Crystal record: TiAuZnSn (Pmmm)

This crystal was built from TiAuZnGa (Pmmm) by replacing Ga by Sn.

How was it computed?
Our DFT code relaxed the cell in r2SCAN, with our DFT code's soft PAW datasets, plane waves to 500 eV, Gaussian smearing of 0.1 eV. A copy was also relaxed with the hybrid HSE06 (our DFT code), PBEsol (our DFT code) and the machine-learned potential PET-OMAD-S.

Computing times, on virtual CPUs of a shared Intel Xeon server
Method | k-points | One run
r2SCAN (our DFT code) | 9×9×9 | 79 s on 1 CPU
r2SCAN (GPAW) | 9×9×9 | not given
PBEsol (our DFT code) | 9×9×9 | 36 s on 1 CPU
r2SCAN+SOC (our DFT code) | 9×9×9 | 1.7 min on 1 CPU
HSE06 (our DFT code) | 7×7×7 | 69 s on 2 CPUs
PET-OMAD-S | n/a | under 1 s on 1 CPU
PBEsol+DMFT (w2dynamics) | 10×10×10 | not given
One run is the wall time to compute the 4-atom cell from scratch, at fixed geometry with those k-points, plus any analysis of its bands, orbitals and charges, which differs between methods. DMFT's k-points and times are for primitive cells, which can have fewer atoms, and one run covers its bands and all the iterations of its loop.

The Fermi velocity is from interpolated bands, which at times puts it 10 to 20% too low. HSE06 tends to make a metal's bands too wide and its moments too large, so a GGA is often nearer to measurement. The density of states is a broadened average over interpolated bands, and can be 20% or more from the value at the Fermi level itself.

Where are the atoms?
The crystal is orthorhombic (Pmmm). Its primitive cell in extended XYZ format, in Å:
4
Lattice="4.0012 0 0 0 4.0396 0 0 0 4.3116" pbc="T T T"
Ti 0 0 0
Zn 2.001 0 2.156
Sn 2.001 2.02 0
Au 0 2.02 2.156

What does the calculation predict?
Property | r2SCAN | HSE06 | PBEsol | PET-OMAD-S
Formation energy (eV/atom) | −0.282 | −0.288 | −0.331 | −0.327
Volume per atom (Å³) | 17.42 | 17.48 | 17.06 | 17.01
Bulk modulus (GPa) | n/a | 118 | 124 | 114
Density of states at E_F (states/eV per atom) | 0.45 | 0.34 | 0.46 | n/a
Shear modulus (GPa) | n/a | 51 | 52 | 45
Debye temperature from elasticity (K) | n/a | 286 | 289 | 269
Highest phonon at Γ (cm⁻¹) | 253 | 256 | 254 | 252
Mean Fermi velocity (10⁵ m/s) | 4.8 | 6.0 | 4.6 | n/a

It has no band gap in r2SCAN, and the states at the Fermi level are mainly Ti d. It has none in HSE06 either. Local-orbital vdW-DF in the program SIESTA disagrees on the volume per atom, giving 18.99 Å³. Dynamical mean-field theory (PBEsol+DMFT in w2dynamics; U = 3.7 eV and J = 0.57 eV on Ti d) describes the paramagnet at 600 K. Such results depend on U and J. The paramagnet is a Fermi liquid. It has a mass enhancement of 1.2 and no large unscreened d moment.

What is known of its stability?
At 0 K, r2SCAN finds no imaginary vibration at the zone centre.